Relaxed structures: MnCoNi4

In MnCoNi4, a fraction x of the Co atoms was replaced by Fe. Every composition used one cell of 12 atoms with 2 of these sites, and the atoms and the lattice relaxed.

MnCoNi4 (Pmmm), spin-polarized, relaxed in r2SCAN:
{"group": "Pmmm", "cell": {"a": 2.527, "b": 3.455, "c": 7.59}, "sites": [["Co", "1h", 0.5, 0.5, 0.5], ["Mn", "1a", 0, 0, 0], ["Ni", "2q", 0, 0, 0.3387], ["Ni", "2t", 0.5, 0.5, 0.1744]]}

Mn2FeCoNi8 (Fmmm), spin-polarized, not the ground state, relaxed in PBEsol:
{"group": "Fmmm", "cell": {"a": 4.922, "b": 6.924, "c": 14.851}, "sites": [["Co", "4b", 0, 0, 0.5], ["Fe", "4a", 0, 0, 0], ["Mn", "8f", 0.25, 0.25, 0.25], ["Ni", "8i", 0, 0, 0.1678], ["Ni", "8i", 0, 0, 0.3341], ["Ni", "16j", 0.25, 0.25, 0.0829]]}

MnFeNi4 (Pmmm), spin-polarized, relaxed in r2SCAN:
{"group": "Pmmm", "cell": {"a": 2.599, "b": 3.348, "c": 7.777}, "sites": [["Fe", "1h", 0.5, 0.5, 0.5], ["Mn", "1a", 0, 0, 0], ["Ni", "2q", 0, 0, 0.3384], ["Ni", "2t", 0.5, 0.5, 0.1722]]}
